Computed properties of TaNbPd12Zn2 (I4/mmm)

TaNbPd12Zn2 was derived from TaPd6Zn (P4/mmm) by replacing 50% of the Ta by Nb in an ordered pattern.

Structure relaxed by r2SCAN in our DFT code. Relaxed separately: the hybrid HSE06 (our DFT code), PBEsol (our DFT code) and the machine-learned potential PET-MAD-S 1.6.

Computing times, on virtual CPUs of a shared AMD EPYC server
Method | k-points | One run
r2SCAN (our DFT code) | 6×6×6 | 1.9 min on 1 CPU
r2SCAN (VASP) | 6×6×6 | not given
PBEsol (our DFT code) | 6×6×6 | 96 s on 1 CPU
r2SCAN+SOC (our DFT code) | 6×6×6 | 2 min on 8 CPUs
HISS (our DFT code) | 6×6×6 | 57 s on 16 CPUs
HSE06 (our DFT code) | 6×6×6 | 61 s on 16 CPUs
PET-MAD-S 1.6 | n/a | under 1 s on 1 CPU
One run is the wall time to compute the 16-atom cell from scratch, at fixed geometry with those k-points, plus any analysis of its bands, orbitals and charges, which differs between methods.

HSE06 tends to make a metal's bands too wide and its moments too large, so a GGA is often nearer to measurement. The density of states is a broadened average over interpolated bands, and can be 20% or more from the value at the Fermi level itself. The k-mesh alone can make changes of about 3% in the density of states, so its trend here is hardly resolved.

Property | r2SCAN | HSE06 | PBEsol | PET-MAD-S 1.6
Formation energy (eV/atom) | −0.475 | −0.609 | −0.479 | −0.496
Volume per atom (Å³) | 14.90 | 14.92 | 14.60 | 14.92
Bulk modulus (GPa) | n/a | 181 | 202 | 158
Density of states within 0.4 eV of E_F (states/eV per atom) | 0.43 | 0.25 | 0.49 | n/a
Shear modulus (GPa) | n/a | 84 | 81 | 74
Debye temperature from elasticity (K) | n/a | 361 | 356 | 340

It has no band gap in r2SCAN, and the states at the Fermi level are mainly Pd d. It has none in HISS or HSE06 either.

At 0 K, PBEsol finds no imaginary vibration at the zone centre.

data_TaNbPd12Zn2
_symmetry_space_group_name_H-M 'I4/mmm'
_symmetry_Int_Tables_number 139
_cell_length_a 5.542
_cell_length_b 5.542
_cell_length_c 15.522
_cell_angle_alpha 90
_cell_angle_beta 90
_cell_angle_gamma 90
loop_
_atom_site_label
_atom_site_fract_x
_atom_site_fract_y
_atom_site_fract_z
Zn1 0 0 0.2496
Pd1 0 0.5 0
Pd2 0 0.5 0.25
Pd3 0.2505 0.2505 0.1236
Nb1 0 0 0
Ta1 0 0 0.5